Relaxed structures: BaRhBiO6

Films of BaRhBiO6 with (11-20) faces were cut to different thicknesses. Each has the bulk's composition, and bare surfaces. The in-plane lattice was held at the bulk's, and all atoms relaxed.

The (11-20) surface of BaRhBiO6 (P312), 5.4 Å film, spin-polarized, relaxed in PBEsol:
18
Lattice="5.6707 0 0 0 9.3924 0 0 0 17.981" pbc="T T F"
O 4.8 2.877 6.447
O 3.712 6.576 7.089
Bi 3.606 1.554 7.314
O 4.598 9.063 7.617
O 2.016 9.213 7.718
Ba 5.467 4.756 8.027
Rh 3.129 7.874 8.113
O 1.963 3.032 8.157
O 1.593 6.713 8.677
O 4.078 2.017 9.304
O 3.707 7.728 9.824
Rh 2.542 3.178 9.868
Ba 0.204 0.06 9.954
O 3.655 4.517 10.263
O 1.073 4.367 10.364
Bi 2.065 6.25 10.667
O 1.959 1.88 10.892
O 0.871 7.573 11.534

The (11-20) surface of BaRhBiO6 (P312), 8.1 Å film, spin-polarized, relaxed in PBEsol:
27
Lattice="5.6707 0 0 0 9.3924 0 0 0 20.693" pbc="T T F"
O 2.053 6.949 6.439
O 4.495 2.965 6.692
O 3.775 9.106 6.877
Bi 3.293 1.668 7.597
Rh 2.522 7.952 7.759
Ba 0.136 4.687 7.9
O 1.619 0.044 8.187
O 1.954 3.031 8.613
O 3.896 7.377 8.831
O 1.355 6.876 9.004
O 3.989 1.559 9.576
O 4.016 4.448 9.732
Rh 2.835 2.985 10.346
Bi 2.835 6.105 10.346
Ba 0 9.079 10.346
O 1.654 4.448 10.961
O 1.682 1.559 11.117
O 4.316 6.876 11.689
O 1.775 7.377 11.862
O 3.717 3.031 12.08
O 4.051 0.044 12.506
Ba 5.534 4.687 12.793
Rh 3.148 7.952 12.933
Bi 2.378 1.668 13.096
O 1.896 9.106 13.816
O 1.176 2.965 14.001
O 3.617 6.949 14.254

The (11-20) surface of BaRhBiO6 (P312), 10.8 Å film, spin-polarized, relaxed in PBEsol:
36
Lattice="5.6707 0 0 0 9.3924 0 0 0 23.4049" pbc="T T F"
O 2.848 6.993 6.377
O 4.401 3.045 6.681
O 4.268 9.195 7.32
Bi 3.313 1.695 7.627
Rh 2.905 7.926 7.806
O 1.815 9.35 7.968
Ba 0.092 4.652 8.12
O 1.74 2.786 8.594
O 1.536 6.826 8.759
O 4.047 7.367 9.129
O 3.687 4.531 9.525
O 3.99 1.774 9.624
Ba 0.098 9.218 10.157
Rh 2.685 3.042 10.316
Bi 2.687 6.148 10.451
O 1.407 4.493 10.884
O 1.687 1.685 11.217
O 1.978 7.894 11.437
O 3.692 3.198 11.968
O 3.983 6.382 12.188
O 4.264 9.189 12.521
Bi 2.984 1.451 12.954
Rh 2.986 7.738 13.089
Ba 5.573 4.522 13.248
O 1.681 6.471 13.781
O 1.984 9.227 13.88
O 1.624 2.671 14.275
O 4.135 2.13 14.645
O 3.931 7.482 14.811
Ba 5.578 9.348 15.285
O 3.856 4.654 15.437
Rh 2.765 3.23 15.599
Bi 2.358 6.391 15.778
O 1.403 4.499 16.085
O 1.27 7.741 16.724
O 2.823 2.297 17.028
